Relaxed structures: MoSi7C8

In MoSi7C8, every Mo atom was replaced by V, Nb, Ta or W. Each began in the structure of MoSi7C8, and the atoms and the lattice relaxed within its symmetry.

VSi7C8 (P3m1), spin-polarized, relaxed in PBEsol (GPAW):
{"group": "P3m1", "cell": {"a": 3.086, "c": 20.393}, "sites": [["C", "1a", 0, 0, 0.2192], ["C", "1a", 0, 0, 0.4667], ["C", "1a", 0, 0, 0.849], ["C", "1b", "1/3", "2/3", 0.0957], ["C", "1b", "1/3", "2/3", 0.5903], ["C", "1c", "2/3", "1/3", 0.3432], ["C", "1c", "2/3", "1/3", 0.7139], ["C", "1c", "2/3", "1/3", 0.9721], ["Si", "1a", 0, 0, 0.1263], ["Si", "1a", 0, 0, 0.3738], ["Si", "1b", "1/3", "2/3", 0.0028], ["Si", "1b", "1/3", "2/3", 0.4973], ["Si", "1c", "2/3", "1/3", 0.2501], ["Si", "1c", "2/3", "1/3", 0.6211], ["Si", "1c", "2/3", "1/3", 0.8789], ["V", "1a", 0, 0, 0.7516]]}

NbSi7C8 (P3m1), relaxed in r2SCAN (VASP):
{"group": "P3m1", "cell": {"a": 3.105, "c": 20.695}, "sites": [["C", "1a", 0, 0, 0.2202], ["C", "1a", 0, 0, 0.4632], ["C", "1a", 0, 0, 0.8567], ["C", "1b", "1/3", "2/3", 0.0989], ["C", "1b", "1/3", "2/3", 0.5846], ["C", "1c", "2/3", "1/3", 0.342], ["C", "1c", "2/3", "1/3", 0.7051], ["C", "1c", "2/3", "1/3", 0.9777], ["Nb", "1a", 0, 0, 0.7523], ["Si", "1a", 0, 0, 0.1287], ["Si", "1a", 0, 0, 0.3717], ["Si", "1b", "1/3", "2/3", 0.0074], ["Si", "1b", "1/3", "2/3", 0.4931], ["Si", "1c", "2/3", "1/3", 0.2503], ["Si", "1c", "2/3", "1/3", 0.6144], ["Si", "1c", "2/3", "1/3", 0.8856]]}

TaSi7C8 (P3m1), relaxed in r2SCAN (VASP):
{"group": "P3m1", "cell": {"a": 3.108, "c": 20.678}, "sites": [["C", "1a", 0, 0, 0.2202], ["C", "1a", 0, 0, 0.4634], ["C", "1a", 0, 0, 0.8561], ["C", "1b", "1/3", "2/3", 0.0989], ["C", "1b", "1/3", "2/3", 0.5849], ["C", "1c", "2/3", "1/3", 0.3421], ["C", "1c", "2/3", "1/3", 0.7054], ["C", "1c", "2/3", "1/3", 0.9776], ["Si", "1a", 0, 0, 0.1286], ["Si", "1a", 0, 0, 0.3718], ["Si", "1b", "1/3", "2/3", 0.0072], ["Si", "1b", "1/3", "2/3", 0.4932], ["Si", "1c", "2/3", "1/3", 0.2503], ["Si", "1c", "2/3", "1/3", 0.6146], ["Si", "1c", "2/3", "1/3", 0.8855], ["Ta", "1a", 0, 0, 0.7521]]}

TaSi7C8 (P3m1), relaxed in PBEsol (GPAW):
{"group": "P3m1", "cell": {"a": 3.11, "c": 20.687}, "sites": [["C", "1a", 0, 0, 0.2202], ["C", "1a", 0, 0, 0.4637], ["C", "1a", 0, 0, 0.8555], ["C", "1b", "1/3", "2/3", 0.0986], ["C", "1b", "1/3", "2/3", 0.5853], ["C", "1c", "2/3", "1/3", 0.3422], ["C", "1c", "2/3", "1/3", 0.7062], ["C", "1c", "2/3", "1/3", 0.9771], ["Si", "1a", 0, 0, 0.1284], ["Si", "1a", 0, 0, 0.3719], ["Si", "1b", "1/3", "2/3", 0.0068], ["Si", "1b", "1/3", "2/3", 0.4935], ["Si", "1c", "2/3", "1/3", 0.2502], ["Si", "1c", "2/3", "1/3", 0.6151], ["Si", "1c", "2/3", "1/3", 0.8849], ["Ta", "1a", 0, 0, 0.7524]]}

WSi7C8 (P3m1), relaxed in PBEsol (GPAW):
{"group": "P3m1", "cell": {"a": 3.088, "c": 20.684}, "sites": [["C", "1a", 0, 0, 0.22], ["C", "1a", 0, 0, 0.4639], ["C", "1a", 0, 0, 0.8541], ["C", "1b", "1/3", "2/3", 0.0982], ["C", "1b", "1/3", "2/3", 0.5858], ["C", "1c", "2/3", "1/3", 0.3423], ["C", "1c", "2/3", "1/3", 0.7073], ["C", "1c", "2/3", "1/3", 0.9765], ["Si", "1a", 0, 0, 0.1283], ["Si", "1a", 0, 0, 0.3722], ["Si", "1b", "1/3", "2/3", 0.0065], ["Si", "1b", "1/3", "2/3", 0.494], ["Si", "1c", "2/3", "1/3", 0.2503], ["Si", "1c", "2/3", "1/3", 0.6156], ["Si", "1c", "2/3", "1/3", 0.8843], ["W", "1a", 0, 0, 0.7529]]}
